Monoclinic Na5AgMn3O6 from first principles

The starting structure is that of Na2MnO2 (C2/c), with the Na on one of its sites replaced by Ag.

Method
VASP relaxed the atoms and the lattice in PBE+U, with PBE PAW potentials (O, Na_pv, Mn_pv, Ag), a 520 eV cutoff, Gaussian smearing of 0.05 eV, U = 3.9 eV on Mn d and 3×3×4 k-points along the computed cell's own vectors. r2SCAN was run once at that geometry, with no U, from the same starting spins. The spins are collinear and spin–orbit coupling is left out, so no moment has an orbital part. An atom's moment is the part within a sphere round it, so the atoms' moments needn't add up to the cell's. In a test, such moments on V to Ni lay typically 0.2 to 0.4 μB from measured ordered moments. In a test, a search of spin orders like the one below ended with antiparallel spins for three in four known antiferromagnets, and with parallel ones for seven in eight ferromagnets.

Computing times, on virtual CPUs of a shared server
Method | k-points | Work | Runs | Total CPU time
PBE+U (VASP) | 3×3×4 | 1 cell of 30 atoms, relaxed | 6 | 4.1 h
r2SCAN (VASP) | 3×3×4 | 1 cell of 30 atoms, fixed geometry | 1 | 80 min
A total includes any relaxation, mostly from another method's geometry, and further runs for band edges, spin states, other properties or references, whose cells and meshes can differ.

The PBE+U formation energy is against the pure elements, each relaxed by the same method but with no U on Mn. It includes the fitted corrections of Wang et al. (2021) that the Materials Project uses: −0.687 eV for each O and −1.668 eV for each Mn. In a test on known compounds, such values lay typically 0.05 eV per atom from measured enthalpies, and over 0.18 in one case of ten. It doesn't show whether the crystal is stable against other compounds.

Results
Net spin moment of the 30-atom cell: PBE+U gives 0.00 μB, r2SCAN gives 0.00 μB
Formation energy: PBE+U gives −1.555 eV/atom
Volume: PBE+U gives 14.28 Å³ per atom

In PBE+U the state given has antiparallel spins that cancel, and a gap at the computed k-points. Its spins started with sizes of 5 μB on Mn. The crystal was first relaxed from a start with parallel spins, and two other patterns of signs were then tried at that geometry. The lower lay 34 meV per atom of Mn below the first state, so it was relaxed in its turn and is the one given. The first had parallel spins, with a net moment of 30.00 μB for this cell. An order that wasn't tried may lie lower. The relaxation kept the symmetry of the atoms and their starting spins. Any distortions of under 0.02 Å were then averaged out.

Structure
The crystal is monoclinic (C2/c). Its 30-atom cell in extended XYZ format, in Å:
30
Lattice="6.0837 -6.4769 0.2748 6.0837 6.4769 0.2748 -2.6193 0 5.3171" pbc="T T T"
O 6.031 -3.721 3.204
O 2.207 -3.721 5.322
O 3.517 3.721 2.663
O 7.341 3.721 0.545
O 8.952 0.678 2.808
O 1.905 0.678 0.4
O 7.643 -0.678 5.466
O 0.596 -0.678 3.059
O 3.778 -1.406 2.265
O 7.08 -1.406 0.943
O 2.468 1.406 4.924
O 5.771 1.406 3.602
Na 4.119 5.722 4.263
Na 5.429 -5.722 1.604
Na 7.892 -3.801 1.712
Na 2.966 -3.801 1.497
Na 1.656 3.801 4.155
Na 6.582 3.801 4.37
Na 2.771 -0.854 4.331
Na 6.777 0.854 1.536
Na 4.081 0.854 1.673
Na 5.467 -0.854 4.194
Mn 4.119 2.41 4.263
Mn 0.545 1.051 4.134
Mn 7.693 1.051 4.391
Mn 5.429 -2.41 1.604
Mn 9.003 -1.051 1.732
Mn 1.855 -1.051 1.476
Ag 5.429 3.762 1.604
Ag 4.119 -3.762 4.263

Spin moments in μB, in the same order of atoms:
PBE+U: −0.05 −0.05 0.05 0.05 0.00 0.00 0.00 0.00 0.00 0.00 0.00 0.00 0.00 0.00 0.00 0.00 0.00 0.00 0.00 0.00 0.00 0.00 4.51 −4.50 −4.50 −4.51 4.50 4.50 0.01 −0.01
r2SCAN: −0.09 −0.09 0.09 0.09 0.00 0.00 0.00 0.00 0.00 0.00 0.00 0.00 0.00 0.00 0.00 0.00 0.00 0.00 0.00 0.00 0.00 0.00 4.38 −4.36 −4.36 −4.38 4.36 4.36 0.01 −0.01